Monoclinic SnSi5 from first principles

SnSi5 was built from GeSi5 (P21/m; itself made from Si by substitution) by replacing Ge by Sn.

We optimised the atoms and lattice with plane-wave r2SCAN in VASP, keeping the symmetry. We then ran G0W0@PBE (VASP) on the result. For comparison we relaxed it with PBEsol (GPAW).

Computing times, on virtual CPUs of a shared Intel Xeon server
Method | k-points | One run
r2SCAN (VASP) | 5×6×2 | not given
PBEsol (GPAW) | 5×6×2 | 3.8 min on 2 CPUs
mBJ (VASP) | 5×6×2 | not given
HSE06 (VASP) | 3×4×1 | not given
G0W0@PBE (VASP) | 2×3×1 | not given
One run is the wall time to compute the 12-atom cell from scratch, at fixed geometry with those k-points, plus any analysis of its bands, orbitals and charges, which differs between methods.

The G0W0@PBE k-mesh misses a band edge, which was reached by a step of 0.09 eV along the r2SCAN bands. The hardness isn't simulated, but is estimated as 0.151 times the shear modulus, by Teter's empirical rule. In tests on known covalent crystals, that was typically within 20% of the measured hardness, and at times 50% off. It leaves out the hardening of real samples by alloying, dopants and other defects.

The crystal is monoclinic, P21/m (No. 11), with a = 5.624 Å, b = 3.970 Å, c = 11.941 Å, β = 90.1°. Its sites are Si 2e (0.334, 1/4, 0.6733), 2e (0.119, 1/4, 0.1524), 2e (0.118, 1/4, 0.8418), 2e (0.620, 3/4, 0.0025), 2e (0.115, 1/4, 0.5066); Sn 2e (0.384, 1/4, 0.3306).

Property | Method and value
Band gap (eV) | r2SCAN gives 0.41, G0W0@PBE gives 0.67, PBEsol gives 0.13
Formation energy (eV/atom) | r2SCAN gives 0.083, PBEsol gives 0.072
Volume per atom (Å³) | r2SCAN gives 22.22, PBEsol gives 22.13
Bulk modulus (GPa) | PBEsol gives 82
Vickers hardness estimate (GPa) | PBEsol gives 7.8
Harmonic-mean electron mass (m_e) | r2SCAN gives 0.269

In r2SCAN the gap is indirect; the valence edge is mainly Si p and Sn p; the conduction edge is mainly Si p and Si s.

At 0 K, r2SCAN finds no imaginary vibration at the zone centre. In r2SCAN it is unstable against its elements.